CuAlAs2P2 (C2)

CuAlAs2P2 was derived from AgAlAs2P2 (C2; itself made from CdAs2 by substitution) by replacing Ag by Cu.

r2SCAN: meta-GGA DFT (VASP), gave the structure
PBEsol: plane-wave DFT (VASP), relaxed for itself
PET-OMAD-S: machine-learned potential, relaxed for itself
PW91: plane-wave DFT (GPAW), at the r2SCAN geometry

Computing times, on virtual CPUs of a shared server
Method | k-points | One run
r2SCAN (VASP) | 7×7×5 | not given
r2SCAN (GPAW) | 7×7×5 | 3.3 min on 4 CPUs
PBEsol (VASP) | 7×7×5 | not given
PW91 (GPAW) | 7×7×5 | 95 s on 2 CPUs
PET-OMAD-S | n/a | under 1 s on 1 CPU
One run is the wall time to compute the 6-atom cell from scratch, at fixed geometry with those k-points, plus any analysis of its bands, orbitals and charges, which differs between methods.

The formation energy's elemental references include orthorhombic P.

The crystal is monoclinic (C2). Its primitive cell in POSCAR format:
CuAlAs2P2
1.0
0.2328 -2.099 -5.134
0.2328 2.099 -5.134
5.0886 0 4.8819
Al P As Cu
1 2 2 1
Direct
0.2591 0.7409 0.5
0.7039 0.4269 0.3142
0.5731 0.2961 0.6858
0.6163 0.8766 0.2817
0.1234 0.3837 0.7183
0.9743 0.0257 0

Al has 2 As at 2.56 and 2 P at 2.42 Å; Cu has 2 As at 2.55 and 2 P at 2.32 Å.

Property | Method and value
Band gap (eV) | r2SCAN gives 1.25, PBEsol gives 0.85, PW91 gives 0.93
Formation energy (eV/atom) | r2SCAN gives −0.138, PBEsol gives −0.099, PET-OMAD-S gives −0.092
Volume per atom (Å³) | r2SCAN gives 19.07, PBEsol gives 18.52, PET-OMAD-S gives 18.47
Bulk modulus (GPa) | PET-OMAD-S gives 63
Harmonic-mean electron mass (m_e) | PBEsol gives 0.262
Harmonic-mean hole mass (m_e) | PBEsol gives 0.37

In r2SCAN the gap is indirect; the valence edge is mainly Cu d and As p; the conduction edge is mainly As p and P p.

At 0 K, PET-OMAD-S finds no imaginary vibration in a supercell of 48 atoms.